ZrTaNbN3 (Imm2)

The starting structure is that of NbN (Fm-3m), with 1/3 of the Nb replaced by Zr and 1/3 of the Nb replaced by Ta in one ordered arrangement.

VASP relaxed the cell in PBE, with PBE PAW potentials (N, Zr_sv, Nb_sv, Ta_pv), a 520 eV cutoff, Gaussian smearing of 0.1 eV. A copy was also relaxed with the machine-learned potential PET-OMat-S.

Computing times, on virtual CPUs of a shared server
Method | k-points | One run
PBE (VASP) | 11×11×11 | 4.4 min on 1 CPU
PET-OMat-S | n/a | under 1 s on 1 CPU
One run is the wall time to compute the 6-atom cell from scratch, at fixed geometry with those k-points, plus any analysis of its bands, orbitals and charges, which differs between methods.

A machine-learned potential finds that this structure, once disturbed, distorts and gains at least 19 meV per atom. The density of states is a broadened average over interpolated bands, and can be 20% or more from the value at the Fermi level itself. The k-mesh alone can make changes of about 3% in the density of states, so its trend here is hardly resolved.

Formation energy (eV/atom): PBE gives −1.219, PET-OMat-S gives −1.241
Volume per atom (Å³): PBE gives 11.23, PET-OMat-S gives 11.33
Density of states at E_F (states/eV per atom): PBE gives 0.38

It has no band gap in PBE, and the states at the Fermi level are mainly Nb d and Ta d.

At 0 K, PET-OMat-S finds it unstable, with imaginary vibration at the zone centre (down to 120i cm⁻¹).

Orthorhombic, Imm2 (No. 44), with a = 3.143 Å, b = 4.472 Å, c = 9.584 Å
N 2a (0, 0, 0.008), 2a (0, 0, 0.664), 2a (0, 0, 0.330)
Zr 2b (1/2, 0, 0.495)
Nb 2b (0, 1/2, 0.330)
Ta 2b (1/2, 0, 0.174)